Trigonal WVSe3Te from first principles

WVSe3Te was built from WMoSe3Te (P3m1; itself made from Mo2Se3Te by substitution) by replacing Mo by V.

How was it computed?
rev-vdW-DF2: plane-wave DFT (VASP), gave the structure
r2SCAN: meta-GGA DFT (GPAW), at the rev-vdW-DF2 geometry

Computing times, on virtual CPUs of a shared server
Method | k-points | One run
rev-vdW-DF2 (VASP) | 10×10×1 | not given
r2SCAN (GPAW) | 10×10×1 | 28 min on 8 CPUs
One run is the wall time to compute the 12-atom cell from scratch, at fixed geometry with those k-points, plus any analysis of its bands, orbitals and charges, which differs between methods.

The density of states is a broadened average over interpolated bands, and can be 20% or more from the value at the Fermi level itself. The spins were started parallel, and another order may lie lower.

Where are the atoms?
The crystal is trigonal (P3m1). Its primitive cell in POSCAR format:
WVSe3Te
1.0
3.3711 0 0
-1.6856 -2.9195 0
0 0 -26.2123
Se V Te W
6 2 2 2
Direct
0.3333 0.6667 0.5635
0.3333 0.6667 0.6903
0 0 0.8093
0.3333 0.6667 0.0685
0.3333 0.6667 0.189
0 0 0.3069
0 0 0.1288
0.3333 0.6667 0.3645
0 0 0.9447
0 0 0.4357
0 0 0.6269
0.3333 0.6667 0.872

What does the calculation predict?
Property | Method and value
Formation energy (eV/atom) | rev-vdW-DF2 gives −0.504
Spin moment per atom (μB) | rev-vdW-DF2 gives 0.14, r2SCAN gives 0.16
Volume per atom (Å³) | rev-vdW-DF2 gives 21.50
Density of states within 0.4 eV of E_F (states/eV per atom) | rev-vdW-DF2 gives 0.35, r2SCAN gives 0.20

It has no band gap in rev-vdW-DF2, and the states at the Fermi level are mainly V d.